Relaxed structures: HfTi2O6

In HfTi2O6, every Hf atom was replaced by Ge, Zr or Nb. Each began in the structure of HfTi2O6, and the atoms and the lattice relaxed within its symmetry.

GeTi2O6 (C2), held on the lattice of HfTi2O6, relaxed in PBEsol (VASP):
{"group": "C2", "cell": {"a": 10.27, "b": 5.729, "c": 6.387, "beta": 90.89}, "sites": [["Ge", "2a", 0, 0.5024, 0], ["O", "4c", 0.1067, 0.6682, 0.8375], ["O", "4c", 0.1089, 0.3331, 0.1606], ["O", "4c", 0.2203, 0.9984, 0.4977], ["Ti", "4c", 0.2487, 0.7492, 0.6756]]}
